SnPbZrRuO6 (Imm2)

SnPbZrRuO6 was built from Pb2ZrTiO6 (I4mm; itself made from PbTiO3 by substitution) by replacing 50% of the Pb by Sn in an ordered pattern, then replacing Ti by Ru.

How was it computed?
We optimised the atoms and lattice with plane-wave PBEsol in VASP, keeping the symmetry. We then ran r2SCAN (VASP) on the result.

Computing times, on virtual CPUs of a shared server
Method | k-points | One run
PBEsol (VASP) | 8×8×8 | 4.4 min on 8 CPUs
r2SCAN (VASP) | 8×8×8 | 6.2 min on 8 CPUs
One run is the wall time to compute the 10-atom cell from scratch, at fixed geometry with those k-points, plus any analysis of its bands, orbitals and charges, which differs between methods.

A machine-learned potential finds that this structure, once disturbed, distorts and gains at least 9 meV per atom. The density of states is a broadened average over interpolated bands, and can be 20% or more from the value at the Fermi level itself. PBEsol often misses the gap of magnetic compounds like this one. The spins were started parallel, and another order may lie lower.

What does the calculation predict?
Formation energy (eV/atom): PBEsol gives −1.785
Spin moment per atom (μB): PBEsol gives 0.20, r2SCAN gives 0.20
Volume per atom (Å³): PBEsol gives 13.18
Density of states at E_F (states/eV per atom): PBEsol gives 0.31, r2SCAN gives 0.23

It has no band gap in PBEsol, and the states at the Fermi level are mainly Ru d and O p. The machine-learned potential MACE-MPA-0 has no result, as it relaxes the parent to another structure.

Where are the atoms?
The crystal is orthorhombic (Imm2). Its primitive cell in JSON:
{"lattice_angstrom": [[-2.8571, -2.866, -4.0243], [2.8571, 2.866, -4.0243], [2.8571, -2.866, 4.0243]], "species": ["O", "O", "O", "O", "O", "O", "Ru", "Zr", "Sn", "Pb"], "fractional": [[0.9872, 0.0037, 0.4874], [0.9872, 0.4999, 0.9836], [0.5212, 0.5212, 0.0], [0.5163, 0.4999, 0.5126], [0.5163, 0.0037, 0.0164], [0.0063, 0.0063, 0.0], [0.7651, 0.7651, 0.0], [0.2713, 0.2713, 0.0], [0.5737, 0.0737, 0.5], [0.0456, 0.5456, 0.5]]}